Relaxed structures: MnB

In MnB, every Mn atom was replaced by V, Cr, Ni or Re. Each began in the structure of MnB, and the atoms and the lattice relaxed within its symmetry.

MnB (Pnma), spin-polarized, relaxed in TM (VASP):
{"group": "Pnma", "cell": {"a": 5.394, "b": 2.969, "c": 4.099}, "sites": [["B", "4c", 0.0344, 0.25, 0.6154], ["Mn", "4c", 0.1714, 0.25, 0.1238]]}

MnB (Pnma), spin-polarized, relaxed in HSE06 (our DFT code) (doubtful):
{"group": "Pnma", "cell": {"a": 5.863, "b": 2.949, "c": 4.29}, "sites": [["B", "4c", 0.0326, 0.25, 0.6065], ["Mn", "4c", 0.1795, 0.25, 0.1209]]}

CrB (Pnma), relaxed in r2SCAN (our DFT code):
{"group": "Pnma", "cell": {"a": 5.453, "b": 2.906, "c": 4.162}, "sites": [["B", "4c", 0.0355, 0.25, 0.6117], ["Cr", "4c", 0.1771, 0.25, 0.1187]]}

CrB (Pnma), relaxed in HSE06 (our DFT code):
{"group": "Pnma", "cell": {"a": 5.394, "b": 2.898, "c": 4.135}, "sites": [["B", "4c", 0.0365, 0.25, 0.6135], ["Cr", "4c", 0.1781, 0.25, 0.1199]]}

NiB (Pnma), relaxed in HSE06 (our DFT code):
{"group": "Pnma", "cell": {"a": 5.431, "b": 2.94, "c": 3.941}, "sites": [["B", "4c", 0.0361, 0.25, 0.6161], ["Ni", "4c", 0.1797, 0.25, 0.119]]}

ReB (Pnma), relaxed in r2SCAN (our DFT code):
{"group": "Pnma", "cell": {"a": 6.192, "b": 2.849, "c": 4.634}, "sites": [["B", "4c", 0.024, 0.25, 0.6201], ["Re", "4c", 0.1978, 0.25, 0.0523]]}

ReB (Pnma), relaxed in PBEsol (our DFT code):
{"group": "Pnma", "cell": {"a": 6.181, "b": 2.835, "c": 4.619}, "sites": [["B", "4c", 0.0232, 0.25, 0.622], ["Re", "4c", 0.1969, 0.25, 0.0534]]}

ReB (Pnma), relaxed in TM (VASP):
{"group": "Pnma", "cell": {"a": 6.187, "b": 2.843, "c": 4.601}, "sites": [["B", "4c", 0.024, 0.25, 0.62], ["Re", "4c", 0.1955, 0.25, 0.0571]]}

ReB (Pnma), relaxed in HSE06 (our DFT code):
{"group": "Pnma", "cell": {"a": 6.165, "b": 2.835, "c": 4.631}, "sites": [["B", "4c", 0.0237, 0.25, 0.6215], ["Re", "4c", 0.1984, 0.25, 0.0514]]}

VB (Pnma), held on the lattice of MnB, relaxed in r2SCAN (our DFT code):
{"group": "Pnma", "cell": {"a": 5.483, "b": 2.957, "c": 4.107}, "sites": [["B", "4c", 0.0344, 0.25, 0.6112], ["V", "4c", 0.1736, 0.25, 0.1204]]}

VB (Pnma), held on the lattice of MnB, relaxed in HSE06 (our DFT code):
{"group": "Pnma", "cell": {"a": 5.865, "b": 2.95, "c": 4.291}, "sites": [["B", "4c", 0.0349, 0.25, 0.6093], ["V", "4c", 0.1737, 0.25, 0.1188]]}
